Relaxed structures: TiCu2Ga

In TiCu2Ga, one Cu atom in 16 was replaced by Zn or Pt. All runs used one cell of 32 atoms, in which the atoms and the lattice relaxed.

TiCu2Ga (Fm-3m), relaxed in r2SCAN+D3(BJ):
{"group": "Fm-3m", "cell": {"a": 5.921}, "sites": [["Cu", "8c", 0.25, 0.25, 0.25], ["Ga", "4b", 0, 0, 0.5], ["Ti", "4a", 0, 0, 0]]}

Zn substituting for Cu in TiCu2Ga (Fm-3m), 1 in 16, relaxed in r2SCAN:
{"group": "F-43m", "cell": {"a": 11.952}, "sites": [["Cu", "4b", 0, 0, 0.5], ["Cu", "4c", 0.25, 0.25, 0.25], ["Cu", "4d", 0.25, 0.25, 0.75], ["Cu", "24f", 0, 0, 0.2489], ["Cu", "24g", 0.0007, 0.25, 0.75], ["Ga", "16e", 0.1247, 0.1247, 0.3753], ["Ga", "16e", 0.1269, 0.1269, 0.8731], ["Ti", "16e", 0.1245, 0.1245, 0.6245], ["Ti", "16e", 0.1267, 0.1267, 0.1267], ["Zn", "4a", 0, 0, 0]]}

Zn substituting for Cu in TiCu2Ga (Fm-3m), 1 in 16, relaxed in PBEsol:
{"group": "F-43m", "cell": {"a": 11.899}, "sites": [["Cu", "4b", 0, 0, 0.5], ["Cu", "4c", 0.25, 0.25, 0.25], ["Cu", "4d", 0.25, 0.25, 0.75], ["Cu", "24f", 0, 0, 0.2489], ["Cu", "24g", 0.0006, 0.25, 0.75], ["Ga", "16e", 0.1247, 0.1247, 0.3753], ["Ga", "16e", 0.127, 0.127, 0.873], ["Ti", "16e", 0.1245, 0.1245, 0.6245], ["Ti", "16e", 0.1266, 0.1266, 0.1266], ["Zn", "4a", 0, 0, 0]]}

Zn substituting for Cu in TiCu2Ga (Fm-3m), 1 in 16, relaxed in r2SCAN+D3(BJ):
{"group": "F-43m", "cell": {"a": 11.867}, "sites": [["Cu", "4b", 0, 0, 0.5], ["Cu", "4c", 0.25, 0.25, 0.25], ["Cu", "4d", 0.25, 0.25, 0.75], ["Cu", "24f", 0, 0, 0.2489], ["Cu", "24g", 0.0007, 0.25, 0.75], ["Ga", "16e", 0.1248, 0.1248, 0.3752], ["Ga", "16e", 0.1268, 0.1268, 0.8732], ["Ti", "16e", 0.1245, 0.1245, 0.6245], ["Ti", "16e", 0.1266, 0.1266, 0.1266], ["Zn", "4a", 0, 0, 0]]}

Pt substituting for Cu in TiCu2Ga (Fm-3m), 1 in 16, relaxed in r2SCAN:
{"group": "F-43m", "cell": {"a": 11.967}, "sites": [["Cu", "4b", 0, 0, 0.5], ["Cu", "4c", 0.25, 0.25, 0.25], ["Cu", "4d", 0.25, 0.25, 0.75], ["Cu", "24f", 0, 0, 0.2489], ["Cu", "24g", 0.0013, 0.25, 0.75], ["Ga", "16e", 0.1249, 0.1249, 0.3751], ["Ga", "16e", 0.128, 0.128, 0.872], ["Pt", "4a", 0, 0, 0], ["Ti", "16e", 0.1235, 0.1235, 0.6235], ["Ti", "16e", 0.1275, 0.1275, 0.1275]]}

Pt substituting for Cu in TiCu2Ga (Fm-3m), 1 in 16, relaxed in PBEsol:
{"group": "F-43m", "cell": {"a": 11.914}, "sites": [["Cu", "4b", 0, 0, 0.5], ["Cu", "4c", 0.25, 0.25, 0.25], ["Cu", "4d", 0.25, 0.25, 0.75], ["Cu", "24f", 0, 0, 0.2484], ["Cu", "24g", 0.0013, 0.25, 0.75], ["Ga", "16e", 0.1249, 0.1249, 0.3751], ["Ga", "16e", 0.128, 0.128, 0.872], ["Pt", "4a", 0, 0, 0], ["Ti", "16e", 0.1234, 0.1234, 0.6234], ["Ti", "16e", 0.1276, 0.1276, 0.1276]]}

Pt substituting for Cu in TiCu2Ga (Fm-3m), 1 in 16, relaxed in r2SCAN+D3(BJ):
{"group": "F-43m", "cell": {"a": 11.885}, "sites": [["Cu", "4b", 0, 0, 0.5], ["Cu", "4c", 0.25, 0.25, 0.25], ["Cu", "4d", 0.25, 0.25, 0.75], ["Cu", "24f", 0, 0, 0.2486], ["Cu", "24g", 0.0014, 0.25, 0.75], ["Ga", "16e", 0.1249, 0.1249, 0.3751], ["Ga", "16e", 0.1281, 0.1281, 0.8719], ["Pt", "4a", 0, 0, 0], ["Ti", "16e", 0.1234, 0.1234, 0.6234], ["Ti", "16e", 0.1277, 0.1277, 0.1277]]}
